Orthorhombic BiPTe from first principles

This crystal was derived from BiAsSe (Pnma) by replacing Se by Te, then replacing As by P.

Method
r2SCAN: meta-GGA DFT (VASP), gave the structure
PBEsol: plane-wave DFT (VASP), relaxed for itself
PET-MAD-S 1.6: machine-learned potential, relaxed for itself

Computing times, on virtual CPUs of a shared Intel Xeon server
Method | k-points | One run
r2SCAN (VASP) | 4×8×3 | 2.7 min on 4 CPUs
PBEsol (VASP) | 4×8×3 | 4.6 min on 1 CPU
TPSS (VASP) | 4×8×3 | 7.9 min on 1 CPU
PET-MAD-S 1.6 | n/a | under 1 s on 1 CPU
One run is the wall time to compute the 12-atom cell from scratch, at fixed geometry with those k-points, plus any analysis of its bands, orbitals and charges, which differs between methods.

The formation energy's elemental references include orthorhombic P. The density of states is a broadened average over interpolated bands, and can be 20% or more from the value at the Fermi level itself.

Properties
Formation energy (eV/atom): r2SCAN gives 0.069, PBEsol gives 0.058, PET-MAD-S 1.6 gives 0.026
Volume per atom (Å³): r2SCAN gives 29.86, PBEsol gives 27.03, PET-MAD-S 1.6 gives 29.56
Bulk modulus (GPa): r2SCAN gives 22, PBEsol gives 38, PET-MAD-S 1.6 gives 25
Density of states within 0.4 eV of E_F (states/eV per atom): r2SCAN gives 0.17, PBEsol gives 0.25
Shear modulus (GPa): r2SCAN gives 18, PBEsol gives 21, PET-MAD-S 1.6 gives 18
Debye temperature from elasticity (K): r2SCAN gives 172, PBEsol gives 183, PET-MAD-S 1.6 gives 174
Highest phonon at Γ (cm⁻¹): PBEsol gives 331, PET-MAD-S 1.6 gives 341

It has no band gap in r2SCAN, and the states at the Fermi level are mainly P p, Te p and Bi p.

Stability
At 0 K, PBEsol finds no imaginary vibration at the zone centre. In r2SCAN it is unstable against its elements.

Structure
Orthorhombic, Pnma (No. 62), with a = 8.599 Å, b = 3.940 Å, c = 10.575 Å
P 4c (0.080, 1/4, 0.4966)
Te 4c (0.094, 1/4, 0.1318)
Bi 4c (0.183, 1/4, 0.7374)